Computed properties of Sr5Se4Te (Immm)

Sr5Se4Te was modelled from Ba5Se4Te (Immm) by replacing Ba by Sr.

We optimised the atoms and lattice with plane-wave r2SCAN in our DFT code, keeping the symmetry. We then ran G0W0@HSE06 (VASP) on the result. For comparison we relaxed it with PBEsol (our DFT code).

Computing times, on virtual CPUs of a shared AMD EPYC server
Method | k-points | One run
r2SCAN (our DFT code) | 5×5×5 | 1.8 min on 1 CPU
PBEsol (our DFT code) | 5×5×5 | 51 s on 1 CPU
TASK (GPAW) | 5×5×5 | not given
DD-r2SCANH (our DFT code) | 3×3×3 | 78 s on 2 CPUs
HSE06 (our DFT code) | 4×4×4 | 61 s on 4 CPUs
G0W0@HSE06 (VASP) | 2×2×2 | not given
evGW@r2SCAN (VASP) | 2×2×2 | not given
One run is the wall time to compute the 10-atom cell from scratch, at fixed geometry with those k-points, plus any analysis of its bands, orbitals and charges, which differs between methods. One run of DD-r2SCANH (our DFT code) leaves out the run for its permittivity. Semilocal runs correct the energies, forces and stresses of HSE06 (our DFT code) for a coarse k-mesh, and a single run's time leaves them out.

The G0W0@HSE06 gap is rough, as its basis and k-mesh aren't fully converged. Spin-orbit coupling is left out of the properties listed below, though the crystal holds Te.

The crystal is orthorhombic (Immm). Its primitive cell in POSCAR format:
Sr5Se4Te
1.0
-4.4908 0 0
0 6.3788 0
2.2454 -3.1894 -11.2522
Se Te Sr
4 1 5
Direct
0.3988 0.8988 0.7976
0.6012 0.1012 0.2024
0.2029 0.7029 0.4058
0.7971 0.2971 0.5942
0 0.5 0
0 0 0
0.8012 0.8012 0.6024
0.1988 0.1988 0.3976
0.6069 0.6069 0.2139
0.3931 0.3931 0.7861

Property | r2SCAN | G0W0@HSE06 | PBEsol
Band gap (eV) | 2.40 | 3.38 | 1.79
Formation energy (eV/atom) | −2.296 | n/a | −1.997
Volume per atom (Å³) | 32.23 | n/a | 31.00
Mean static permittivity | 10.9 | n/a | 11.9
Bulk modulus (GPa) | n/a | n/a | 43
Harmonic-mean hole mass (m_e) | 0.50 | n/a | 0.42

In r2SCAN the gap is indirect; the valence edge is mainly Te p and Se p; the conduction edge is mainly Sr d. evGW@r2SCAN tends to overestimate gaps. The self-consistent evGW@r2SCAN in the program VASP gives a band gap of 3.61 eV. HLE16 in the program VASP disagrees on the harmonic-mean hole mass, giving 0.70 m_e.

At 0 K, r2SCAN finds no imaginary vibration at the zone centre.